Relaxed structures: VPd6In

Hydrostatic pressure was applied to VPd6In. The atoms and the lattice relaxed at each pressure.

VPd6In (P4/mmm), spin-polarized, relaxed in PBEsol (VASP):
{"group": "P4/mmm", "cell": {"a": 3.897, "c": 7.8}, "sites": [["In", "1b", 0, 0, 0.5], ["Pd", "1c", 0.5, 0.5, 0], ["Pd", "1d", 0.5, 0.5, 0.5], ["Pd", "4i", 0, 0.5, 0.2347], ["V", "1a", 0, 0, 0]]}

VPd6In (P4/mmm), spin-polarized, relaxed in rVV10 (our DFT code):
{"group": "P4/mmm", "cell": {"a": 3.989, "c": 7.993}, "sites": [["In", "1b", 0, 0, 0.5], ["Pd", "1c", 0.5, 0.5, 0], ["Pd", "1d", 0.5, 0.5, 0.5], ["Pd", "4i", 0, 0.5, 0.2352], ["V", "1a", 0, 0, 0]]}

VPd6In (P4/mmm), spin-polarized, relaxed in r2SCAN+D3(BJ) (our DFT code):
{"group": "P4/mmm", "cell": {"a": 3.903, "c": 7.852}, "sites": [["In", "1b", 0, 0, 0.5], ["Pd", "1c", 0.5, 0.5, 0], ["Pd", "1d", 0.5, 0.5, 0.5], ["Pd", "4i", 0, 0.5, 0.2384], ["V", "1a", 0, 0, 0]]}

VPd6In (P4/mmm), spin-polarized, relaxed in HSE06 (our DFT code):
{"group": "P4/mmm", "cell": {"a": 3.938, "c": 7.875}, "sites": [["In", "1b", 0, 0, 0.5], ["Pd", "1c", 0.5, 0.5, 0], ["Pd", "1d", 0.5, 0.5, 0.5], ["Pd", "4i", 0, 0.5, 0.2363], ["V", "1a", 0, 0, 0]]}

VPd6In (P4/mmm), at 2.5 GPa, spin-polarized, relaxed in r2SCAN (our DFT code):
{"group": "P4/mmm", "cell": {"a": 3.908, "c": 7.865}, "sites": [["In", "1b", 0, 0, 0.5], ["Pd", "1c", 0.5, 0.5, 0], ["Pd", "1d", 0.5, 0.5, 0.5], ["Pd", "4i", 0, 0.5, 0.2384], ["V", "1a", 0, 0, 0]]}

VPd6In (P4/mmm), at 2.5 GPa, spin-polarized, relaxed in PBEsol (VASP):
{"group": "P4/mmm", "cell": {"a": 3.881, "c": 7.765}, "sites": [["In", "1b", 0, 0, 0.5], ["Pd", "1c", 0.5, 0.5, 0], ["Pd", "1d", 0.5, 0.5, 0.5], ["Pd", "4i", 0, 0.5, 0.235], ["V", "1a", 0, 0, 0]]}

VPd6In (P4/mmm), at 2.5 GPa, spin-polarized, relaxed in rVV10 (our DFT code):
{"group": "P4/mmm", "cell": {"a": 3.969, "c": 7.949}, "sites": [["In", "1b", 0, 0, 0.5], ["Pd", "1c", 0.5, 0.5, 0], ["Pd", "1d", 0.5, 0.5, 0.5], ["Pd", "4i", 0, 0.5, 0.2355], ["V", "1a", 0, 0, 0]]}

VPd6In (P4/mmm), at 2.5 GPa, spin-polarized, relaxed in r2SCAN+D3(BJ) (our DFT code):
{"group": "P4/mmm", "cell": {"a": 3.887, "c": 7.813}, "sites": [["In", "1b", 0, 0, 0.5], ["Pd", "1c", 0.5, 0.5, 0], ["Pd", "1d", 0.5, 0.5, 0.5], ["Pd", "4i", 0, 0.5, 0.2386], ["V", "1a", 0, 0, 0]]}

VPd6In (P4/mmm), at 2.5 GPa, spin-polarized, relaxed in HSE06 (our DFT code):
{"group": "P4/mmm", "cell": {"a": 3.92, "c": 7.831}, "sites": [["In", "1b", 0, 0, 0.5], ["Pd", "1c", 0.5, 0.5, 0], ["Pd", "1d", 0.5, 0.5, 0.5], ["Pd", "4i", 0, 0.5, 0.2366], ["V", "1a", 0, 0, 0]]}

VPd6In (P4/mmm), at 5 GPa, spin-polarized, relaxed in r2SCAN (our DFT code):
{"group": "P4/mmm", "cell": {"a": 3.892, "c": 7.826}, "sites": [["In", "1b", 0, 0, 0.5], ["Pd", "1c", 0.5, 0.5, 0], ["Pd", "1d", 0.5, 0.5, 0.5], ["Pd", "4i", 0, 0.5, 0.2386], ["V", "1a", 0, 0, 0]]}

VPd6In (P4/mmm), at 5 GPa, spin-polarized, relaxed in PBEsol (VASP):
{"group": "P4/mmm", "cell": {"a": 3.866, "c": 7.733}, "sites": [["In", "1b", 0, 0, 0.5], ["Pd", "1c", 0.5, 0.5, 0], ["Pd", "1d", 0.5, 0.5, 0.5], ["Pd", "4i", 0, 0.5, 0.2354], ["V", "1a", 0, 0, 0]]}

VPd6In (P4/mmm), at 5 GPa, spin-polarized, relaxed in rVV10 (our DFT code):
{"group": "P4/mmm", "cell": {"a": 3.951, "c": 7.907}, "sites": [["In", "1b", 0, 0, 0.5], ["Pd", "1c", 0.5, 0.5, 0], ["Pd", "1d", 0.5, 0.5, 0.5], ["Pd", "4i", 0, 0.5, 0.2358], ["V", "1a", 0, 0, 0]]}

VPd6In (P4/mmm), at 5 GPa, spin-polarized, relaxed in r2SCAN+D3(BJ) (our DFT code):
{"group": "P4/mmm", "cell": {"a": 3.872, "c": 7.777}, "sites": [["In", "1b", 0, 0, 0.5], ["Pd", "1c", 0.5, 0.5, 0], ["Pd", "1d", 0.5, 0.5, 0.5], ["Pd", "4i", 0, 0.5, 0.2387], ["V", "1a", 0, 0, 0]]}

VPd6In (P4/mmm), at 5 GPa, spin-polarized, relaxed in HSE06 (our DFT code):
{"group": "P4/mmm", "cell": {"a": 3.903, "c": 7.791}, "sites": [["In", "1b", 0, 0, 0.5], ["Pd", "1c", 0.5, 0.5, 0], ["Pd", "1d", 0.5, 0.5, 0.5], ["Pd", "4i", 0, 0.5, 0.2369], ["V", "1a", 0, 0, 0]]}

VPd6In (P4/mmm), at 10 GPa, spin-polarized, relaxed in r2SCAN (our DFT code):
{"group": "P4/mmm", "cell": {"a": 3.864, "c": 7.757}, "sites": [["In", "1b", 0, 0, 0.5], ["Pd", "1c", 0.5, 0.5, 0], ["Pd", "1d", 0.5, 0.5, 0.5], ["Pd", "4i", 0, 0.5, 0.2388], ["V", "1a", 0, 0, 0]]}

VPd6In (P4/mmm), at 10 GPa, spin-polarized, relaxed in PBEsol (VASP):
{"group": "P4/mmm", "cell": {"a": 3.839, "c": 7.675}, "sites": [["In", "1b", 0, 0, 0.5], ["Pd", "1c", 0.5, 0.5, 0], ["Pd", "1d", 0.5, 0.5, 0.5], ["Pd", "4i", 0, 0.5, 0.2359], ["V", "1a", 0, 0, 0]]}

VPd6In (P4/mmm), at 10 GPa, spin-polarized, relaxed in rVV10 (our DFT code):
{"group": "P4/mmm", "cell": {"a": 3.919, "c": 7.835}, "sites": [["In", "1b", 0, 0, 0.5], ["Pd", "1c", 0.5, 0.5, 0], ["Pd", "1d", 0.5, 0.5, 0.5], ["Pd", "4i", 0, 0.5, 0.2364], ["V", "1a", 0, 0, 0]]}

VPd6In (P4/mmm), at 10 GPa, spin-polarized, relaxed in r2SCAN+D3(BJ) (our DFT code):
{"group": "P4/mmm", "cell": {"a": 3.845, "c": 7.712}, "sites": [["In", "1b", 0, 0, 0.5], ["Pd", "1c", 0.5, 0.5, 0], ["Pd", "1d", 0.5, 0.5, 0.5], ["Pd", "4i", 0, 0.5, 0.2389], ["V", "1a", 0, 0, 0]]}

VPd6In (P4/mmm), at 10 GPa, spin-polarized, relaxed in HSE06 (our DFT code):
{"group": "P4/mmm", "cell": {"a": 3.873, "c": 7.722}, "sites": [["In", "1b", 0, 0, 0.5], ["Pd", "1c", 0.5, 0.5, 0], ["Pd", "1d", 0.5, 0.5, 0.5], ["Pd", "4i", 0, 0.5, 0.2374], ["V", "1a", 0, 0, 0]]}
